Crystal record: W3S4Se2 (Cm)

The starting structure is that of WS2 (R3m), with 1/3 of the S replaced by Se in one ordered arrangement.

The geometry is from PBE+D3(BJ) (GPAW, 500 eV cutoff) under symmetry constraints. Single-point runs followed with the hybrid HSE06 (VASP). Values from the machine-learned potential PET-MAD-S 1.6+D3(BJ) follow a separate relaxation.

Computing times, on virtual CPUs of a shared server
Method | k-points | One run
PBE+D3(BJ) (GPAW) | 6×6×4 | 3.6 min on 2 CPUs
r2SCAN+rVV10 (VASP) | 6×6×4 | not given
HSE06 (VASP) | 3×3×2 | not given
PET-MAD-S 1.6+D3(BJ) | n/a | under 1 s on 1 CPU
One run is the wall time to compute the 9-atom cell from scratch, at fixed geometry with those k-points, plus any analysis of its bands, orbitals and charges, which differs between methods.

The HSE06 k-mesh misses a band edge, which was reached by a step of 0.21 eV along the PBE+D3(BJ) bands. Spin-orbit coupling is left out of the properties listed below, though the crystal holds W. The formation energy's elemental references include the S8 molecule.

Monoclinic, Cm (No. 8), with a = 5.536 Å, b = 9.588 Å, c = 6.434 Å, β = 106.6°
S 4b (0.414, 0.166, 0.742), 2a (0.913, 0, 0.736), 2a (0.081, 0, 0.245)
Se 4b (0.090, 0.333, 0.271)
W 4b (0.332, 0.335, 0.991), 2a (0.328, 0, 0.992)

W has 4 S at 2.40 to 2.41 and 2 Se at 2.53 Å.

At 0 K, PET-MAD-S 1.6+D3(BJ) finds no imaginary vibration in a supercell of 72 atoms.

Property | Method and value
Band gap (eV) | PBE+D3(BJ) gives 0.82, HSE06 gives 1.35
Formation energy (eV/atom) | PBE+D3(BJ) gives −0.827, PET-MAD-S 1.6+D3(BJ) gives −0.886
Volume per atom (Å³) | PBE+D3(BJ) gives 18.19, PET-MAD-S 1.6+D3(BJ) gives 18.70
Bulk modulus (GPa) | PET-MAD-S 1.6+D3(BJ) gives 59
Harmonic-mean electron mass (m_e) | PBE+D3(BJ) gives 0.639
Harmonic-mean hole mass (m_e) | PBE+D3(BJ) gives 0.69

In PBE+D3(BJ) the gap is indirect; the valence edge is mainly W d; the conduction edge is mainly W d.